Relaxed structures: La4SnSe3

A uniaxial stress strained La4SnSe3 along [100]. Positive strain is tensile. Indices refer to the conventional cell of the ordered crystal (I4/mmm). The atoms and the rest of the lattice relaxed, so that the only stress is the imposed one.

La4SnSe3 (I4/mmm), relaxed in SG4 (VASP):
{"group": "I4/mmm", "cell": {"a": 6.134, "c": 12.278}, "sites": [["La", "4c", 0, 0.5, 0], ["La", "4e", 0, 0, 0.2562], ["Se", "2b", 0, 0, 0.5], ["Se", "4d", 0, 0.5, 0.25], ["Sn", "2a", 0, 0, 0]]}

La4SnSe3 (I4/mmm), relaxed in HSE06 (our DFT code):
{"group": "I4/mmm", "cell": {"a": 6.221, "c": 12.435}, "sites": [["La", "4c", 0, 0.5, 0], ["La", "4e", 0, 0, 0.2535], ["Se", "2b", 0, 0, 0.5], ["Se", "4d", 0, 0.5, 0.25], ["Sn", "2a", 0, 0, 0]]}

La4SnSe3 (I4/mmm), relaxed in HISS (our DFT code):
{"group": "I4/mmm", "cell": {"a": 6.228, "c": 12.446}, "sites": [["La", "4c", 0, 0.5, 0], ["La", "4e", 0, 0, 0.2528], ["Se", "2b", 0, 0, 0.5], ["Se", "4d", 0, 0.5, 0.25], ["Sn", "2a", 0, 0, 0]]}

La4SnSe3 (I4/mmm), -0.8% uniaxial strain along [100], relaxed in r2SCAN (our DFT code):
{"group": "Immm", "cell": {"a": 6.196, "b": 6.252, "c": 12.503}, "sites": [["La", "2b", 0, 0.5, 0.5], ["La", "2d", 0, 0.5, 0], ["La", "4i", 0, 0, 0.2536], ["Se", "2c", 0, 0, 0.5], ["Se", "4j", 0, 0.5, 0.25], ["Sn", "2a", 0, 0, 0]]}

La4SnSe3 (I4/mmm), -0.8% uniaxial strain along [100], relaxed in PBEsol (our DFT code):
{"group": "Immm", "cell": {"a": 6.097, "b": 6.151, "c": 12.312}, "sites": [["La", "2b", 0, 0.5, 0.5], ["La", "2d", 0, 0.5, 0], ["La", "4i", 0, 0, 0.2559], ["Se", "2c", 0, 0, 0.5], ["Se", "4j", 0, 0.5, 0.25], ["Sn", "2a", 0, 0, 0]]}

La4SnSe3 (I4/mmm), -0.8% uniaxial strain along [100], relaxed in SG4 (VASP):
{"group": "Immm", "cell": {"a": 6.085, "b": 6.138, "c": 12.286}, "sites": [["La", "2b", 0, 0.5, 0.5], ["La", "2d", 0, 0.5, 0], ["La", "4i", 0, 0, 0.2562], ["Se", "2c", 0, 0, 0.5], ["Se", "4j", 0, 0.5, 0.25], ["Sn", "2a", 0, 0, 0]]}

La4SnSe3 (I4/mmm), -0.8% uniaxial strain along [100], relaxed in HSE06 (our DFT code):
{"group": "Immm", "cell": {"a": 6.171, "b": 6.227, "c": 12.445}, "sites": [["La", "2b", 0, 0.5, 0.5], ["La", "2d", 0, 0.5, 0], ["La", "4i", 0, 0, 0.2535], ["Se", "2c", 0, 0, 0.5], ["Se", "4j", 0, 0.5, 0.25], ["Sn", "2a", 0, 0, 0]]}

La4SnSe3 (I4/mmm), -0.8% uniaxial strain along [100], relaxed in HISS (our DFT code):
{"group": "Immm", "cell": {"a": 6.178, "b": 6.233, "c": 12.456}, "sites": [["La", "2b", 0, 0.5, 0.5], ["La", "2d", 0, 0.5, 0], ["La", "4i", 0, 0, 0.2528], ["Se", "2c", 0, 0, 0.5], ["Se", "4j", 0, 0.5, 0.2499], ["Sn", "2a", 0, 0, 0]]}

La4SnSe3 (I4/mmm), +0.8% uniaxial strain along [100], relaxed in r2SCAN (our DFT code):
{"group": "Immm", "cell": {"a": 6.241, "b": 6.296, "c": 12.482}, "sites": [["La", "2b", 0, 0.5, 0.5], ["La", "2d", 0, 0.5, 0], ["La", "4i", 0, 0, 0.2536], ["Se", "2c", 0, 0, 0.5], ["Se", "4j", 0, 0.5, 0.25], ["Sn", "2a", 0, 0, 0]]}

La4SnSe3 (I4/mmm), +0.8% uniaxial strain along [100], relaxed in PBEsol (our DFT code):
{"group": "Immm", "cell": {"a": 6.142, "b": 6.195, "c": 12.294}, "sites": [["La", "2b", 0, 0.5, 0.5], ["La", "2d", 0, 0.5, 0], ["La", "4i", 0, 0, 0.2558], ["Se", "2c", 0, 0, 0.5], ["Se", "4j", 0, 0.5, 0.25], ["Sn", "2a", 0, 0, 0]]}

La4SnSe3 (I4/mmm), +0.8% uniaxial strain along [100], relaxed in SG4 (VASP):
{"group": "Immm", "cell": {"a": 6.13, "b": 6.183, "c": 12.27}, "sites": [["La", "2b", 0, 0.5, 0.5], ["La", "2d", 0, 0.5, 0], ["La", "4i", 0, 0, 0.2561], ["Se", "2c", 0, 0, 0.5], ["Se", "4j", 0, 0.5, 0.25], ["Sn", "2a", 0, 0, 0]]}

La4SnSe3 (I4/mmm), +0.8% uniaxial strain along [100], relaxed in HSE06 (our DFT code):
{"group": "Immm", "cell": {"a": 6.216, "b": 6.271, "c": 12.425}, "sites": [["La", "2b", 0, 0.5, 0.5], ["La", "2d", 0, 0.5, 0], ["La", "4i", 0, 0, 0.2535], ["Se", "2c", 0, 0, 0.5], ["Se", "4j", 0, 0.5, 0.25], ["Sn", "2a", 0, 0, 0]]}

La4SnSe3 (I4/mmm), +0.8% uniaxial strain along [100], relaxed in HISS (our DFT code):
{"group": "Immm", "cell": {"a": 6.223, "b": 6.278, "c": 12.436}, "sites": [["La", "2b", 0, 0.5, 0.5], ["La", "2d", 0, 0.5, 0], ["La", "4i", 0, 0, 0.2529], ["Se", "2c", 0, 0, 0.5], ["Se", "4j", 0, 0.5, 0.2499], ["Sn", "2a", 0, 0, 0]]}

La4SnSe3 (I4/mmm), +1.6% uniaxial strain along [100], relaxed in r2SCAN (our DFT code):
{"group": "Immm", "cell": {"a": 6.236, "b": 6.346, "c": 12.472}, "sites": [["La", "2b", 0, 0.5, 0.5], ["La", "2d", 0, 0.5, 0], ["La", "4i", 0, 0, 0.2536], ["Se", "2c", 0, 0, 0.5], ["Se", "4j", 0, 0.5, 0.25], ["Sn", "2a", 0, 0, 0]]}

La4SnSe3 (I4/mmm), +1.6% uniaxial strain along [100], relaxed in PBEsol (our DFT code):
{"group": "Immm", "cell": {"a": 6.138, "b": 6.245, "c": 12.286}, "sites": [["La", "2b", 0, 0.5, 0.5], ["La", "2d", 0, 0.5, 0], ["La", "4i", 0, 0, 0.2558], ["Se", "2c", 0, 0, 0.5], ["Se", "4j", 0, 0.5, 0.2501], ["Sn", "2a", 0, 0, 0]]}

La4SnSe3 (I4/mmm), +1.6% uniaxial strain along [100], relaxed in SG4 (VASP):
{"group": "Immm", "cell": {"a": 6.126, "b": 6.232, "c": 12.262}, "sites": [["La", "2b", 0, 0.5, 0.5], ["La", "2d", 0, 0.5, 0], ["La", "4i", 0, 0, 0.2561], ["Se", "2c", 0, 0, 0.5], ["Se", "4j", 0, 0.5, 0.2501], ["Sn", "2a", 0, 0, 0]]}

La4SnSe3 (I4/mmm), +1.6% uniaxial strain along [100], relaxed in HSE06 (our DFT code):
{"group": "Immm", "cell": {"a": 6.211, "b": 6.321, "c": 12.416}, "sites": [["La", "2b", 0, 0.5, 0.5], ["La", "2d", 0, 0.5, 0], ["La", "4i", 0, 0, 0.2535], ["Se", "2c", 0, 0, 0.5], ["Se", "4j", 0, 0.5, 0.2499], ["Sn", "2a", 0, 0, 0]]}

La4SnSe3 (I4/mmm), +1.6% uniaxial strain along [100], relaxed in HISS (our DFT code):
{"group": "Immm", "cell": {"a": 6.218, "b": 6.327, "c": 12.426}, "sites": [["La", "2b", 0, 0.5, 0.5], ["La", "2d", 0, 0.5, 0], ["La", "4i", 0, 0, 0.2529], ["Se", "2c", 0, 0, 0.5], ["Se", "4j", 0, 0.5, 0.2499], ["Sn", "2a", 0, 0, 0]]}

La4SnSe3 (I4/mmm), +1.6% uniaxial strain along [100], other dimensions held, relaxed in r2SCAN (our DFT code):
{"group": "Immm", "cell": {"a": 6.246, "b": 6.346, "c": 12.493}, "sites": [["La", "2b", 0, 0.5, 0.5], ["La", "2d", 0, 0.5, 0], ["La", "4i", 0, 0, 0.2536], ["Se", "2c", 0, 0, 0.5], ["Se", "4j", 0, 0.5, 0.25], ["Sn", "2a", 0, 0, 0]]}

La4SnSe3 (I4/mmm), +1.6% uniaxial strain along [100], other dimensions held, relaxed in PBEsol (our DFT code):
{"group": "Immm", "cell": {"a": 6.146, "b": 6.245, "c": 12.303}, "sites": [["La", "2b", 0, 0.5, 0.5], ["La", "2d", 0, 0.5, 0], ["La", "4i", 0, 0, 0.2557], ["Se", "2c", 0, 0, 0.5], ["Se", "4j", 0, 0.5, 0.2501], ["Sn", "2a", 0, 0, 0]]}

La4SnSe3 (I4/mmm), +1.6% uniaxial strain along [100], other dimensions held, relaxed in SG4 (VASP):
{"group": "Immm", "cell": {"a": 6.134, "b": 6.232, "c": 12.277}, "sites": [["La", "2b", 0, 0.5, 0.5], ["La", "2d", 0, 0.5, 0], ["La", "4i", 0, 0, 0.2561], ["Se", "2c", 0, 0, 0.5], ["Se", "4j", 0, 0.5, 0.2501], ["Sn", "2a", 0, 0, 0]]}

La4SnSe3 (I4/mmm), +1.6% uniaxial strain along [100], other dimensions held, relaxed in HSE06 (our DFT code):
{"group": "Immm", "cell": {"a": 6.221, "b": 6.321, "c": 12.435}, "sites": [["La", "2b", 0, 0.5, 0.5], ["La", "2d", 0, 0.5, 0], ["La", "4i", 0, 0, 0.2534], ["Se", "2c", 0, 0, 0.5], ["Se", "4j", 0, 0.5, 0.2499], ["Sn", "2a", 0, 0, 0]]}

La4SnSe3 (I4/mmm), +1.6% uniaxial strain along [100], other dimensions held, relaxed in HISS (our DFT code):
{"group": "Immm", "cell": {"a": 6.228, "b": 6.327, "c": 12.446}, "sites": [["La", "2b", 0, 0.5, 0.5], ["La", "2d", 0, 0.5, 0], ["La", "4i", 0, 0, 0.2528], ["Se", "2c", 0, 0, 0.5], ["Se", "4j", 0, 0.5, 0.2499], ["Sn", "2a", 0, 0, 0]]}
